GaAl2NSb2 (Imm2)

GaAl2NSb2 was derived from GaAl2NAs2 (Imm2; itself made from AlAs by substitution) by replacing As by Sb.

Method
Structure relaxed by PBE in the program VASP. Relaxed separately: the machine-learned potential PET-OMAD-S.

Computing times, on virtual CPUs of a shared server
Method | k-points | One run
PBE (VASP) | 9×9×9 | 3.3 min on 1 CPU
revTPSS (VASP) | 9×9×9 | 4.9 min on 2 CPUs
PET-OMAD-S | n/a | under 1 s on 1 CPU
One run is the wall time to compute the 6-atom cell from scratch, at fixed geometry with those k-points, plus any analysis of its bands, orbitals and charges, which differs between methods.

A machine-learned potential finds that this structure, once disturbed, distorts and gains at least 31 meV per atom.

Structure
The crystal is orthorhombic, Imm2 (No. 44), with a = 4.014 Å, b = 12.090 Å, c = 5.522 Å. Its sites are N 2b (1/2, 0, 0.261); Al 4d (0, 0.3710, 0.948); Ga 2a (0, 0, 0.081); Sb 4d (0, 0.1653, 0.756). Al has 1 N at 1.87 and 3 Sb at 2.67 to 2.70 Å; Ga has 2 N at 2.24 and 2 Sb at 2.69 Å.

Stability
At 0 K, PET-OMAD-S finds no imaginary vibration in a supercell of 48 atoms.

Properties
Property | Method and value
Formation energy (eV/atom) | PBE gives −0.178, PET-OMAD-S gives −0.200
Volume per atom (Å³) | PBE gives 22.33, PET-OMAD-S gives 21.36
Bulk modulus (GPa) | PET-OMAD-S gives 69

It has no band gap in PBE.